Relaxed structures: HgZnSeTe

Films of HgZnSeTe with (11-20) faces were cut to different thicknesses. Each has the bulk's composition, and bare surfaces. Indices refer to the conventional cell of the ordered crystal (R3m). The in-plane lattice was held at the bulk's, and all atoms relaxed.

The (11-20) surface of HgZnSeTe (R3m), 4.3 Å film, relaxed in r2SCAN (VASP):
8
Lattice="7.5042 -0.0009 0 -2.5203 7.0997 0 0 0 15.1598" pbc="T T F"
Se 4.061 2.576 6.284
Te -1.203 6.058 6.264
Hg 3.631 0.136 7.239
Zn 5.985 3.653 7.222
Zn 7.245 0.103 7.938
Hg 2.371 3.686 7.921
Te 0.058 2.508 8.896
Se 2.801 6.125 8.876

The (11-20) surface of HgZnSeTe (R3m), 6.5 Å film, relaxed in r2SCAN (VASP):
12
Lattice="7.5042 -0.0009 0 -2.5203 7.0997 0 0 0 17.3195" pbc="T T F"
Se 3.92 2.703 6.308
Te -1.402 6.147 6.33
Hg 3.55 0.177 6.921
Zn 5.999 3.648 6.987
Te 0.118 2.511 8.66
Hg 2.867 3.433 8.66
Se 2.721 6.156 8.66
Zn -2.443 6.917 8.66
Zn 5.999 3.648 10.332
Hg 3.55 0.177 10.398
Se 3.92 2.703 11.011
Te -1.402 6.147 10.99

The (11-20) surface of HgZnSeTe (R3m), 8.6 Å film, relaxed in r2SCAN (VASP):
16
Lattice="7.5042 -0.0009 0 -2.5203 7.0997 0 0 0 19.4793" pbc="T T F"
Se 3.95 2.623 6.217
Te -1.348 6.155 6.286
Zn 5.928 3.68 7.035
Hg 3.572 0.153 7.12
Hg 2.595 3.603 8.232
Zn 5.003 6.985 8.488
Te 0.017 2.554 8.733
Se 2.71 6.191 8.846
Se 3.97 2.641 10.633
Te -1.243 6.104 10.747
Zn 6.263 3.435 10.991
Hg 3.855 0.053 11.247
Zn 7.189 0.13 12.445
Hg 2.312 3.703 12.36
Te -0.088 2.605 13.193
Se 2.69 6.173 13.262
